Orthorhombic Cd2NbVO7 from first principles

The starting structure is that of Cd2Nb2O7 (Ima2), with the Nb on one of its sites replaced by V.

Method
VASP relaxed the atoms and the lattice in PBE+U, with PBE PAW potentials (O, V_pv, Nb_pv, Cd), a 520 eV cutoff, Gaussian smearing of 0.05 eV, U = 3.25 eV on V d and 4×4×4 k-points along the computed cell's own vectors. r2SCAN was run once at that geometry, with no U, from the same starting spins. The spins are collinear and spin–orbit coupling is left out, so no moment has an orbital part. An atom's moment is the part within a sphere round it, so the atoms' moments needn't add up to the cell's.

Computing times, on virtual CPUs of a shared server
Method | k-points | Work | Runs | Total CPU time
PBE+U (VASP) | 4×4×4 | 1 cell of 22 atoms, relaxed | 3 | 2 h
r2SCAN (VASP) | 4×4×4 | 1 cell of 22 atoms, fixed geometry | 1 | 72 min
A total includes any relaxation, mostly from another method's geometry, and further runs for band edges, spin states, other properties or references, whose cells and meshes can differ.

A machine-learned potential finds that the relaxed structure, once disturbed, distorts and gains about 10 meV per atom or more. The PBE+U formation energy is against the pure elements, each relaxed by the same method but with no U on V. It includes the fitted corrections of Wang et al. (2021) that the Materials Project uses: −0.687 eV for each O and −1.700 eV for each V. In a test on known compounds, such values lay typically 0.05 eV per atom from measured enthalpies, and over 0.18 in one case of ten. It doesn't show whether the crystal is stable against other compounds.

Structure
The crystal is orthorhombic, Ima2 (No. 46), with a = 7.147 Å, b = 10.424 Å, c = 7.490 Å. These and the sites are of the conventional cell, and the computed one has 22 atoms.

Element | Site | Position | Spin moment in PBE+U (μB) | Spin moment in r2SCAN (μB)
O | 8c | 0.0459, 0.3748, 0.3058 | 0.00 | 0.00
O | 4b | 3/4, 0.1281, 0.4994 | 0.00 | 0.00
O | 4b | 1/4, 0.5502, 0.4886 | 0.00 | 0.00
O | 4b | 1/4, 0.1755, 0.4934 | 0.00 | 0.00
O | 8c | 0.0541, 0.1237, 0.1719 | 0.00 | 0.00
V | 4a | 0, 0, 0.0191 | 0.00 | 0.00
Nb | 4b | 1/4, 0.2604, 0.2651 | 0.00 | 0.00
Cd | 4b | 1/4, 0.7376, 0.2636 | 0.00 | 0.00
Cd | 4a | 0, 0, 0.5154 | 0.00 | 0.00

Results
Net spin moment of the 22-atom cell: PBE+U gives 0.00 μB, r2SCAN gives 0.00 μB
Formation energy: PBE+U gives −2.241 eV/atom
Volume: PBE+U gives 12.68 Å³ per atom

In PBE+U the state given has no atom with a moment of 0.1 μB or more, and a gap at the computed k-points. Its spins started with sizes of 3 μB on V and 0.6 μB on Nb. The crystal was first relaxed from a start with parallel spins, and one other pattern of signs was then tried at that geometry. That ended with much the same moments as the first. An order that wasn't tried may lie lower. The relaxation kept the symmetry of the atoms and their starting spins. Any distortions of under 0.02 Å were then averaged out.